Trigonal K3BiSbCl9 from first principles

This crystal was built from Cs3BiSbBr9 (P3m1; itself made from Cs3Sb2Br9 by substitution) by replacing Br by Cl, then replacing Cs by K.

The geometry is from PBE (VASP, 450 eV cutoff) under symmetry constraints. Single-point runs followed with the hybrid HSE06@PBE (GPAW). Values from the machine-learned potential PET-MAD-S 1.6 follow a separate relaxation.

Computing times, on virtual CPUs of a shared server
Method | k-points | One run
PBE (VASP) | 4×4×3 | not given
HSE06@PBE (GPAW) | 2×2×2 | 2.6 min on 4 CPUs
PET-MAD-S 1.6 | n/a | under 1 s on 1 CPU
One run is the wall time to compute the 14-atom cell from scratch, at fixed geometry with those k-points, plus any analysis of its bands, orbitals and charges, which differs between methods.

A machine-learned potential finds that this structure, once disturbed, distorts and gains at least 34 meV per atom. Spin-orbit coupling is left out of the properties listed below, though the crystal holds Bi.

The crystal is trigonal (P3m1). Its primitive cell in extended XYZ format, in Å:
14
Lattice="6.641 0 -3.8342 -6.641 0 -3.8342 0 9.4376 0" pbc="T T T"
Cl 3.298 6.262 -5.712
Cl -4.588 3.281 -3.834
Cl 3.298 6.262 -1.956
Cl 1.093 9.427 -5.775
Cl -1.026 3.281 -1.778
Cl -1.026 3.281 -5.891
Cl 0.046 6.262 -3.834
Cl 4.454 9.427 -3.834
Cl 1.093 9.427 -1.894
Sb 0 1.871 0
K 0 6.098 0
K 2.214 3.641 -3.834
K -2.214 8.603 -3.834
Bi 2.214 7.815 -3.834

At 0 K, PET-MAD-S 1.6 finds it unstable, with imaginary vibration at the zone centre (down to 53i cm⁻¹).

Method | Band gap (eV) | Formation energy (eV/atom) | Volume per atom (Å³) | Harmonic-mean electron mass (m_e)
PBE | 2.68 | −1.406 | 34.33 | 0.941
HSE06@PBE | 3.41 | n/a | n/a | n/a
PET-MAD-S 1.6 | n/a | −1.596 | 32.69 | n/a

In PBE the gap is indirect; the valence edge is mainly Cl p; the conduction edge is mainly Bi p, Sb p and Cl p. mBJ in the program VASP has no result, as it failed a test of convergence.